Relaxed structures: Sn3GeO4

In Sn3GeO4, every Sn atom was replaced by Mg or Cu. Each began in the structure of Sn3GeO4, and the atoms and the lattice relaxed within its symmetry.

Cu3GeO4 (C2/m), held on the lattice of Sn3GeO4, relaxed in rev-vdW-DF2 (VASP):
{"group": "C2/m", "cell": {"a": 5.394, "b": 5.382, "c": 18.948, "beta": 90.36}, "sites": [["Cu", "4i", 0.0081, 0.5, 0.2982], ["Cu", "4i", 0.0083, 0, 0.2606], ["Cu", "4i", 0.2499, 0, 0.8669], ["Ge", "4i", 0.2326, 0, 0.0621], ["O", "8j", 0.0059, 0.2452, 0.1139], ["O", "8j", 0.2419, 0.2497, 0.7188]]}
